Relaxed structures: InGa5TeSe5

One point defect at a time was put into a sheet of InGa5TeSe5: In-on-Ga antisite (site 1 of 5); Ga vacancy (site 4 of 5); Se vacancy (site 1 of 5). The perfect cell has 36 atoms. Its lattice was held, and the atoms relaxed.

A sheet of InGa5TeSe5, relaxed in r2SCAN:
36
Lattice="8.7454 7.5976 0 -10.944 3.7993 0 0 0 18.1812" pbc="T T F"
Se -5.127 2.951 6.547
Se -5.859 6.75 6.547
Se 4.352 6.75 6.547
Se -1.435 1.693 6.659
Se -8.761 4.22 6.688
Se 1.45 4.22 6.688
Se -2.168 5.492 6.659
Se 0.717 8.019 6.688
Se -2.901 9.291 6.659
Ga -4.402 5.061 7.653
Ga 5.809 5.061 7.653
Ga 5.076 8.86 7.653
Ga -7.27 2.538 7.769
Ga -0.738 3.798 7.814
Ga -8.003 6.337 7.769
Ga 2.209 6.337 7.769
Ga -1.471 7.597 7.814
Ga 8.74 7.597 7.814
Ga -7.272 2.537 10.216
Ga -8.005 6.336 10.216
Ga 2.206 6.336 10.216
Ga -10.879 3.812 10.259
Ga -0.668 3.811 10.259
In -4.462 5.05 10.255
In 5.749 5.049 10.255
Ga -1.401 7.61 10.259
In 5.016 8.848 10.255
Se -8.707 4.231 11.296
Se 1.504 4.231 11.296
Se 0.771 8.03 11.296
Se -5.279 2.922 11.557
Se -6.012 6.721 11.557
Se 4.199 6.721 11.557
Te -1.348 1.71 11.678
Te -2.081 5.509 11.678
Te -2.814 9.308 11.678

A sheet of InGa5TeSe5, relaxed in PBEsol:
36
Lattice="8.6722 7.5355 0 -10.853 3.7688 0 0 0 18.1812" pbc="T T F"
Se -5.086 2.927 6.534
Se -5.812 6.695 6.534
Se 4.314 6.695 6.534
Se -1.423 1.68 6.642
Se -2.15 5.448 6.642
Se -2.876 9.216 6.642
Se -8.687 4.187 6.676
Se 1.439 4.186 6.676
Se 0.712 7.954 6.676
Ga -4.367 5.02 7.659
Ga 5.759 5.019 7.659
Ga 5.032 8.787 7.659
Ga -7.207 2.518 7.778
Ga -0.734 3.767 7.816
Ga -7.934 6.286 7.778
Ga 2.192 6.285 7.778
Ga -1.461 7.535 7.816
Ga 8.665 7.534 7.816
Ga -7.209 2.518 10.216
In -4.425 5.009 10.249
In 5.701 5.008 10.249
Ga -7.936 6.286 10.216
Ga 2.19 6.285 10.216
In 4.974 8.776 10.249
Ga -10.793 3.78 10.25
Ga -0.667 3.78 10.25
Ga -1.394 7.548 10.25
Se -8.637 4.196 11.314
Se 1.489 4.196 11.314
Se 0.762 7.964 11.314
Se -5.229 2.9 11.573
Se -5.956 6.668 11.573
Se 4.17 6.667 11.573
Te -1.338 1.696 11.684
Te -2.065 5.464 11.684
Te -2.792 9.232 11.684

A sheet of InGa5TeSe5, relaxed in r2SCAN+rVV10:
36
Lattice="8.6943 7.5544 0 -10.8805 3.7782 0 0 0 18.1812" pbc="T T F"
Se -5.098 2.935 6.541
Se -5.827 6.712 6.541
Se 4.325 6.711 6.541
Se -1.426 1.684 6.654
Se -8.71 4.197 6.689
Se 1.442 4.196 6.689
Se -2.154 5.462 6.654
Se 0.713 7.974 6.689
Se -2.883 9.239 6.654
Ga -4.377 5.033 7.653
Ga 5.775 5.032 7.653
Ga 5.046 8.81 7.653
Ga -7.225 2.524 7.776
Ga -0.736 3.776 7.818
Ga -7.954 6.302 7.776
Ga 2.198 6.301 7.776
Ga -1.465 7.554 7.818
Ga 8.687 7.553 7.818
Ga -7.227 2.524 10.215
In -4.436 5.021 10.247
In 5.715 5.021 10.247
Ga -7.955 6.302 10.215
Ga 2.196 6.301 10.215
In 4.987 8.798 10.247
Ga -10.82 3.79 10.255
Ga -0.668 3.789 10.255
Ga -1.397 7.567 10.255
Se -8.657 4.207 11.299
Se 1.494 4.206 11.299
Se 0.766 7.984 11.299
Se -5.244 2.906 11.562
Se -5.973 6.684 11.562
Se 4.179 6.683 11.562
Te -1.343 1.7 11.681
Te -2.071 5.478 11.681
Te -2.8 9.255 11.681

A neutral In-on-Ga antisite (site 1 of 5) in a sheet of InGa5TeSe5, 36-atom cell, relaxed in r2SCAN:
36
Lattice="8.7454 7.5976 0 -10.944 3.7993 0 0 0 18.1812" pbc="T T F"
Se -1.458 1.72 6.57
Se -5.125 2.949 6.558
Se -8.73 4.226 6.623
Se 4.35 6.75 6.559
Se -5.859 6.753 6.558
Se -2.912 9.258 6.57
Se 1.448 4.215 6.699
Se -2.159 5.494 6.69
Se 0.713 8.023 6.699
Ga 5.826 5.066 7.649
Ga 8.729 7.595 7.635
Ga 5.094 8.862 7.649
Ga -4.403 5.061 7.663
Ga -7.276 2.546 7.773
Ga -0.74 3.77 7.82
Ga -8.006 6.327 7.773
Ga 2.202 6.335 7.777
Ga -1.483 7.623 7.82
Ga -7.267 2.557 10.225
In -10.92 3.804 10.226
Ga -7.993 6.32 10.225
Ga 2.197 6.334 10.218
Ga -0.676 3.773 10.274
In -4.46 5.05 10.261
In 5.777 5.052 10.259
Ga -1.422 7.643 10.274
In 5.043 8.856 10.259
Se 1.505 4.218 11.288
Se 0.767 8.041 11.288
Se -8.619 4.248 11.383
Se -5.265 2.914 11.548
Se -6.002 6.734 11.548
Se 4.201 6.721 11.537
Te -2.062 5.513 11.648
Te -1.423 1.777 11.814
Te -2.858 9.218 11.814

A neutral In-on-Ga antisite (site 1 of 5) in a sheet of InGa5TeSe5, 36-atom cell, relaxed in PBEsol:
36
Lattice="8.6722 7.5355 0 -10.853 3.7688 0 0 0 18.1812" pbc="T T F"
Se -5.085 2.925 6.546
Se -5.812 6.698 6.546
Se 4.312 6.694 6.547
Se -1.447 1.707 6.553
Se -8.655 4.193 6.612
Se -2.889 9.182 6.553
Se 1.436 4.18 6.687
Se -2.14 5.45 6.676
Se 0.707 7.958 6.687
Ga 8.655 7.532 7.638
Ga -4.368 5.02 7.671
Ga 5.778 5.025 7.656
Ga 5.051 8.789 7.656
Ga -7.214 2.527 7.782
Ga -0.735 3.736 7.822
Ga -7.937 6.275 7.782
Ga 2.185 6.284 7.785
Ga -1.473 7.563 7.822
Ga -7.206 2.537 10.224
In -10.834 3.772 10.217
Ga -7.926 6.269 10.224
Ga 2.18 6.283 10.217
Ga -0.673 3.737 10.265
In -4.423 5.009 10.256
In 5.732 5.012 10.253
Ga -1.415 7.585 10.265
In 5.004 8.784 10.253
Se 1.49 4.183 11.306
Se 0.758 7.975 11.306
Se -8.552 4.213 11.4
Se -5.216 2.89 11.563
Se -5.948 6.681 11.563
Se 4.172 6.667 11.552
Te -2.044 5.468 11.651
Te -1.411 1.762 11.82
Te -2.835 9.144 11.82

A neutral In-on-Ga antisite (site 1 of 5) in a sheet of InGa5TeSe5, 36-atom cell, relaxed in r2SCAN+rVV10:
36
Lattice="8.6943 7.5544 0 -10.8805 3.7782 0 0 0 18.1812" pbc="T T F"
Se -1.45 1.711 6.563
Se -5.097 2.932 6.553
Se -8.678 4.203 6.623
Se -5.827 6.715 6.553
Se 4.324 6.711 6.555
Se -2.895 9.205 6.563
Se 1.439 4.191 6.701
Se -2.145 5.463 6.689
Se 0.708 7.978 6.701
Ga 5.793 5.037 7.65
Ga 8.676 7.551 7.634
Ga 5.065 8.812 7.65
Ga -4.378 5.033 7.664
Ga -7.232 2.533 7.78
Ga -0.737 3.746 7.825
Ga -7.957 6.291 7.78
Ga 2.191 6.3 7.784
Ga -1.477 7.581 7.825
Ga -7.223 2.544 10.225
In -10.862 3.782 10.216
Ga -7.944 6.285 10.225
Ga 2.187 6.299 10.217
Ga -0.675 3.748 10.271
In -4.434 5.022 10.254
In 5.746 5.024 10.252
Ga -1.419 7.603 10.271
In 5.017 8.807 10.252
Se 1.495 4.194 11.291
Se 0.761 7.996 11.291
Se -8.573 4.223 11.386
Se 4.181 6.684 11.542
Se -5.231 2.898 11.553
Te -2.052 5.481 11.648
Se -5.964 6.697 11.553
Te -1.415 1.764 11.818
Te -2.843 9.169 11.818

A neutral Ga vacancy (site 4 of 5) in a sheet of InGa5TeSe5, 36-atom cell, spin-polarized, relaxed in r2SCAN:
35
Lattice="8.7454 7.5976 0 -10.944 3.7993 0 0 0 18.1812" pbc="T T F"
Se -5.133 2.954 6.55
Se -5.862 6.75 6.547
Se 4.347 6.745 6.55
Se -2.153 5.496 6.643
Se -2.885 9.294 6.643
Se -1.426 1.695 6.654
Se 0.718 8.019 6.681
Se 1.474 4.191 6.768
Se -8.749 4.256 6.768
Ga -4.427 5.123 7.557
Ga -5.135 8.794 7.557
Ga 5.083 8.861 7.618
Ga -7.322 2.575 7.712
Ga 2.174 6.283 7.712
Ga -10.892 3.801 7.757
Ga -0.684 3.817 7.757
Ga -1.467 7.598 7.778
Ga -0.03 0.012 10.205
Ga -0.756 3.776 10.205
In -4.428 4.999 10.164
In 5.762 5.109 10.164
Ga 2.248 6.409 10.157
Ga -1.4 7.611 10.223
In 5.02 8.849 10.225
Ga 1.539 10.083 10.157
Ga 2.888 2.527 10.994
Se -8.758 4.124 11.314
Se 1.416 4.311 11.314
Se 0.77 8.029 11.299
Se -5.268 2.929 11.552
Se 4.212 6.719 11.552
Se -5.86 6.75 11.611
Te -1.366 1.707 11.702
Te -2.088 5.516 11.667
Te -2.817 9.299 11.667

A neutral Ga vacancy (site 4 of 5) in a sheet of InGa5TeSe5, 36-atom cell, spin-polarized, relaxed in PBEsol:
35
Lattice="8.6722 7.5355 0 -10.853 3.7688 0 0 0 18.1812" pbc="T T F"
Se -5.091 2.928 6.535
Se 4.309 6.692 6.535
Se -1.42 1.68 6.635
Se -2.133 5.454 6.615
Se -5.865 6.685 6.584
Se -2.859 9.217 6.615
Se 0.711 7.954 6.669
Se 1.494 4.119 6.789
Se -8.661 4.269 6.789
Ga -4.387 5.077 7.564
Ga -5.091 8.728 7.564
Ga 5.036 8.788 7.631
Ga -7.258 2.559 7.718
Ga 2.16 6.229 7.718
Ga -10.805 3.77 7.752
Ga -0.682 3.785 7.752
Ga -1.46 7.535 7.78
Ga -0.764 3.746 10.19
In -4.375 4.95 10.158
In 5.725 5.082 10.158
Ga 2.232 6.359 10.155
Ga -1.394 7.548 10.216
Ga 8.629 7.542 10.19
In 4.974 8.776 10.227
Ga 1.529 10 10.155
Ga 2.868 2.507 10.961
Se -8.697 4.074 11.319
Se 1.388 4.286 11.319
Se 0.759 7.963 11.314
Se -5.221 2.908 11.572
Se -5.788 6.7 11.602
Se 4.181 6.662 11.572
Te -1.355 1.693 11.707
Te -2.066 5.473 11.682
Te -2.789 9.223 11.682

A neutral Ga vacancy (site 4 of 5) in a sheet of InGa5TeSe5, 36-atom cell, spin-polarized, relaxed in r2SCAN+rVV10:
35
Lattice="8.6943 7.5544 0 -10.8805 3.7782 0 0 0 18.1812" pbc="T T F"
Se -5.103 2.935 6.541
Se 4.321 6.709 6.541
Se -1.419 1.685 6.648
Se -2.138 5.466 6.633
Se -5.856 6.707 6.576
Se -2.866 9.241 6.633
Se 0.713 7.974 6.679
Se 1.485 4.147 6.801
Se -8.689 4.259 6.801
Ga -4.398 5.087 7.56
Ga -5.105 8.752 7.56
Ga 5.052 8.811 7.621
Ga -7.272 2.56 7.72
Ga 2.167 6.251 7.72
Ga -10.835 3.78 7.763
Ga -0.686 3.793 7.763
Ga -1.461 7.554 7.783
Ga -0.764 3.756 10.201
In -4.394 4.963 10.158
In 5.733 5.09 10.158
Ga 2.238 6.379 10.157
Ga -1.397 7.567 10.222
Ga 8.653 7.562 10.201
In 4.991 8.799 10.221
Ga 1.536 10.022 10.157
Ga 2.872 2.513 10.937
Se -8.709 4.097 11.297
Se 1.406 4.289 11.297
Se 0.763 7.983 11.305
Se -5.234 2.913 11.562
Se -5.825 6.713 11.588
Se 4.19 6.681 11.562
Te -1.359 1.697 11.707
Te -2.078 5.486 11.676
Te -2.803 9.245 11.676

A neutral Se vacancy (site 1 of 5) in a sheet of InGa5TeSe5, 36-atom cell, relaxed in r2SCAN:
35
Lattice="8.7454 7.5976 0 -10.944 3.7993 0 0 0 18.1812" pbc="T T F"
Se -8.764 4.22 6.489
Se -5.135 2.938 6.593
Se -2.197 5.487 6.63
Se -5.872 6.76 6.593
Se 4.368 6.753 6.593
Se -1.43 1.687 6.721
Se 1.424 4.229 6.704
Se 0.697 8.001 6.704
Se -2.898 9.299 6.721
Ga -7.351 2.584 7.683
Ga -4.405 5.061 7.669
Ga 5.817 5.063 7.712
Ga -8.061 6.264 7.683
Ga 5.085 8.862 7.712
Ga -0.778 3.82 7.83
Ga 2.216 6.338 7.778
Ga -1.5 7.562 7.83
Ga -10.86 3.816 7.87
Ga 2.762 2.414 10.155
Ga 2.234 6.342 10.22
Ga 1.263 10.184 10.155
Ga -0.712 3.846 10.273
Ga -10.2 3.943 10.262
In -4.512 5.04 10.264
In 5.783 5.061 10.322
Ga -1.429 7.562 10.273
In 5.052 8.85 10.322
Se 1.484 4.219 11.271
Se 0.748 8.033 11.271
Se -5.447 2.925 11.497
Se -6.167 6.655 11.497
Te -1.156 1.642 11.594
Se 4.202 6.721 11.605
Te -2.661 9.443 11.594
Te -2.155 5.495 11.735

A neutral Se vacancy (site 1 of 5) in a sheet of InGa5TeSe5, 36-atom cell, relaxed in PBEsol:
35
Lattice="8.6722 7.5355 0 -10.853 3.7688 0 0 0 18.1812" pbc="T T F"
Se -8.694 4.185 6.454
Se -5.093 2.915 6.587
Se -2.178 5.442 6.608
Se -5.824 6.704 6.587
Se 4.332 6.698 6.584
Se -1.412 1.671 6.715
Se 1.412 4.195 6.699
Se 0.69 7.936 6.699
Se -2.87 9.228 6.715
Ga -7.297 2.572 7.69
Ga -4.364 5.021 7.678
Ga 5.768 5.021 7.723
Ga -7.997 6.202 7.69
Ga 5.041 8.789 7.723
Ga -0.775 3.794 7.835
Ga 2.199 6.287 7.789
Ga -1.489 7.494 7.835
Ga -10.753 3.788 7.87
Ga -7.451 2.599 10.157
Ga -10.082 3.918 10.246
Ga -8.13 6.121 10.157
Ga 2.218 6.29 10.222
Ga -0.713 3.823 10.269
In -4.468 5.001 10.261
In 5.732 5.018 10.32
Ga -1.421 7.491 10.269
In 5.006 8.779 10.32
Se 1.473 4.174 11.284
Se 0.739 7.978 11.284
Se -5.409 2.903 11.504
Se -6.122 6.597 11.504
Te -1.133 1.615 11.585
Se 4.171 6.667 11.624
Te -2.631 9.384 11.585
Te -2.141 5.449 11.757

A neutral Se vacancy (site 1 of 5) in a sheet of InGa5TeSe5, 36-atom cell, relaxed in r2SCAN+rVV10:
35
Lattice="8.6943 7.5544 0 -10.8805 3.7782 0 0 0 18.1812" pbc="T T F"
Se -8.714 4.196 6.483
Se -5.105 2.921 6.59
Se -2.182 5.456 6.618
Se -5.838 6.722 6.59
Se 4.343 6.715 6.585
Se -1.418 1.676 6.723
Se 1.418 4.206 6.708
Se 0.694 7.956 6.708
Se -2.879 9.25 6.723
Ga -7.309 2.574 7.693
Ga -4.376 5.033 7.667
Ga 5.781 5.035 7.714
Ga -8.013 6.225 7.693
Ga 5.053 8.809 7.714
Ga -0.775 3.803 7.833
Ga 2.208 6.303 7.785
Ga -1.491 7.515 7.833
Ga -10.79 3.796 7.873
Ga -7.453 2.59 10.159
Ga -8.141 6.156 10.159
Ga 2.228 6.307 10.22
Ga -0.714 3.831 10.268
Ga -10.133 3.922 10.255
In -4.481 5.013 10.254
In 5.744 5.032 10.316
Ga -1.424 7.511 10.268
In 5.017 8.798 10.316
Se 1.475 4.192 11.269
Se 0.742 7.99 11.269
Se -5.417 2.913 11.499
Se -6.131 6.614 11.499
Te -1.149 1.631 11.589
Se 4.18 6.684 11.616
Te -2.646 9.391 11.589
Te -2.147 5.463 11.745
